Computed properties of Ag2ZnF5 (Cmcm)

The starting structure is a calculated one from the Alexandria database (agm003473030).

Method
r2SCAN: meta-GGA DFT (our DFT code), gave the structure
HSE06: hybrid DFT (our DFT code), at the r2SCAN geometry
PBEsol: plane-wave DFT (our DFT code), relaxed for itself
SevenNet-l3i5: machine-learned potential, relaxed for itself

Computing times, on virtual CPUs of a shared AMD EPYC server
Method | k-points | One run
r2SCAN (our DFT code) | 8×8×3 | 86 s on 1 CPU
r2SCAN (VASP) | 8×8×3 | not given
PBEsol (our DFT code) | 8×8×3 | 56 s on 1 CPU
MS-B86bl (VASP) | 8×8×3 | not given
r2SCAN+D3(BJ) (our DFT code) | 8×8×3 | 63 s on 1 CPU
HSE06 (our DFT code) | 8×8×3 | 64 s on 12 CPUs
HISS (our DFT code) | 8×8×3 | 46 s on 12 CPUs
SevenNet-l3i5 | n/a | under 1 s on 1 CPU
One run is the wall time to compute the 16-atom cell from scratch, at fixed geometry with those k-points, plus any analysis of its bands, orbitals and charges, which differs between methods.

HSE06 tends to make a metal's bands too wide and its moments too large, so a GGA is often nearer to measurement. The density of states is a broadened average over interpolated bands, and can be 20% or more from the value at the Fermi level itself.

Properties
Property | r2SCAN | HSE06 | PBEsol | SevenNet-l3i5
Formation energy (eV/atom) | −1.680 | n/a | −1.436 | −1.556
Volume per atom (Å³) | 15.41 | n/a | 15.42 | 16.38
Bulk modulus (GPa) | n/a | n/a | 47 | 40
Density of states within 0.4 eV of E_F (states/eV per atom) | 0.46 | 0.33 | 0.48 | n/a
Shear modulus (GPa) | n/a | n/a | 11 | 7
Debye temperature from elasticity (K) | n/a | n/a | 198 | 164
Highest phonon at Γ (cm⁻¹) | n/a | n/a | 449 | 395

It has no band gap in r2SCAN, and the states at the Fermi level are mainly Ag d and F p. It has none in HSE06 or HISS either.

Stability
At 0 K, PBEsol finds no imaginary vibration at the zone centre.

Structure
data_Ag2ZnF5
_symmetry_space_group_name_H-M 'Cmcm'
_symmetry_Int_Tables_number 63
_cell_length_a 4.312
_cell_length_b 10.779
_cell_length_c 10.61
_cell_angle_alpha 90
_cell_angle_beta 90
_cell_angle_gamma 90
loop_
_atom_site_label
_atom_site_fract_x
_atom_site_fract_y
_atom_site_fract_z
F1 0 0.7227 0.25
F2 0 0.0714 0.114
F3 0 0.3259 0.1102
Zn1 0 0.1894 0.25
Ag1 0 0.1478 0.5824